Computed properties of Ti3ZrO (Pm-3m)

This crystal was derived from Hf3ZrO (Pm-3m) by replacing Hf by Ti.

How was it computed?
We optimised the atoms and lattice with plane-wave r2SCAN in VASP, keeping the symmetry. For comparison we relaxed it with the hybrid HSE06 (VASP), PBEsol (VASP) and the machine-learned potential MACE-MPA-0.

Computing times, on virtual CPUs of a shared Intel Xeon server
Method | k-points | One run
r2SCAN (VASP) | 9×9×9 | 78 s on 1 CPU
PBEsol (VASP) | 9×9×9 | 33 s on 1 CPU
rMS-RPBEl (VASP) | 9×9×9 | 2.2 min on 1 CPU
r2SCAN+rVV10 (VASP) | 9×9×9 | 3.1 min on 1 CPU
HSE06 (VASP) | 8×8×8 | 21 min on 16 CPUs
MACE-MPA-0 | n/a | under 1 s on 1 CPU
One run is the wall time to compute the 5-atom cell from scratch, at fixed geometry with those k-points, plus any analysis of its bands, orbitals and charges, which differs between methods. HSE06 (VASP) takes its exact exchange from every second k-point along each axis.

HSE06 tends to make a metal's bands too wide and its moments too large, so a GGA is often nearer to measurement. The density of states is a broadened average over interpolated bands, and can be 20% or more from the value at the Fermi level itself.

What does the calculation predict?
Formation energy (eV/atom): r2SCAN gives −1.144, HSE06 gives −1.076, PBEsol gives −1.145, MACE-MPA-0 gives −1.068
Volume per atom (Å³): r2SCAN gives 15.29, HSE06 gives 15.12, PBEsol gives 14.76, MACE-MPA-0 gives 15.26
Bulk modulus (GPa): r2SCAN gives 145, PBEsol gives 150, MACE-MPA-0 gives 131
Density of states at E_F (states/eV per atom): r2SCAN gives 0.70, HSE06 gives 0.46, PBEsol gives 0.82
Shear modulus (GPa): r2SCAN gives 72, PBEsol gives 69, MACE-MPA-0 gives 47
Debye temperature from elasticity (K): r2SCAN gives 488, PBEsol gives 476, MACE-MPA-0 gives 394
Highest phonon at Γ (cm⁻¹): PBEsol gives 507, MACE-MPA-0 gives 381

It has no band gap in r2SCAN, and the states at the Fermi level are mainly Ti d. It has none in HSE06 either.

What is known of its stability?
At 0 K, PBEsol finds no imaginary vibration at the zone centre.

Where are the atoms?
Cubic, Pm-3m (No. 221), with a = 4.244 Å
O 1b (1/2, 1/2, 1/2)
Zr 1a (0, 0, 0)
Ti 3c (0, 1/2, 1/2)